Crystal record: W2CoRh (Pmm2)

W2CoRh was derived from W2CoPt (Pmm2) by replacing Pt by Rh.

r2SCAN: meta-GGA DFT, gave the structure
HSE06: hybrid DFT, relaxed for itself

Computing times, on virtual CPUs of a shared AMD EPYC server
Method | k-points | One run
r2SCAN | 13×8×8 | 61 s on 1 CPU
r2SCAN+rVV10 | 13×8×8 | 44 s on 1 CPU
HSE06 | 11×7×7 | 49 s on 4 CPUs
One run is the wall time to compute the 4-atom cell from scratch, at fixed geometry with those k-points, plus any analysis of its bands, orbitals and charges, which differs between methods.

The properties listed below are for a state with no moment on Co. The plasma energy is the unscreened one, from the bands' slopes on the Fermi surface, which was sampled on a fine grid of its own, and not on the k-mesh. It is not the plasmon's energy, which is shifted by transitions between bands. Among metals that have been measured, Drude fits to optical data mostly come within 10% of such values for simple and noble metals. They are up to about 40% lower for transition metals and their compounds, and lower still for strongly correlated ones. The mean over directions is a root mean square. Spin-orbit coupling can matter with W: in tests on metals with 5d elements, it lowered the plasma energy by 5% typically and 17% at most. The product ρλ of resistivity and mean free path follows from the Fermi surface alone, which was sampled on a fine grid of its own, and not on the k-mesh. It assumes one mean free path λ for all electrons, and gives neither ρ nor λ by itself. The smaller it is, the less resistivity a thin film's or wire's surfaces add. As a guide to real films it is rough: among metals that have been measured, fits to resistivity against thickness match it for some, and are larger for most, at times tenfold. The mean over directions is a harmonic one. Spin-orbit coupling can matter with W: in tests on W and Pt, it raised ρλ by 10 to 25%. The resistivity is only the part that phonons cause in a perfect, ordered crystal, by the Boltzmann equation with harmonic phonons and no thermal expansion. In tests, half of 74 compounds measured 1.1 to 2 times r2SCAN's value, or 1.2 to 2.1 times PBEsol's, in part from their defects. A quarter measured more, carbides often several times as much, and a few about a third less than was computed. Spin-orbit coupling is left out, and can matter with W: in tests with Ta, W, Re, Ir and Pt, leaving it out put the resistivity 4 to 36% low. The mean over directions is the inverse of the mean conductivity, and is near a polycrystal's value. HSE06 tends to make a metal's bands too wide and its moments too large, so a GGA is often nearer to measurement.

Orthorhombic, Pmm2 (No. 25), with a = 2.697 Å, b = 4.344 Å, c = 4.715 Å
Co 1c (1/2, 0, 0.483)
W 1a (0, 0, 0.991), 1b (0, 1/2, 0.343)
Rh 1d (1/2, 1/2, 0.829)

Property | r2SCAN | HSE06
Volume per atom (Å³) | 13.81 | 13.65
Resistivity from phonons at 300 K (mean over directions), in μΩ cm | 16.5 | n/a
Drude plasma energy (mean over directions), in eV | 6.07 | n/a
Resistivity times mean free path, ρλ (mean over directions), in 10⁻¹⁶ Ω m² | 7.12 | n/a

It has no band gap in r2SCAN, and the states at the Fermi level are mainly W d and Co d. It has none in HSE06 either.

At 0 K, r2SCAN finds no imaginary vibration in a supercell of 180 atoms.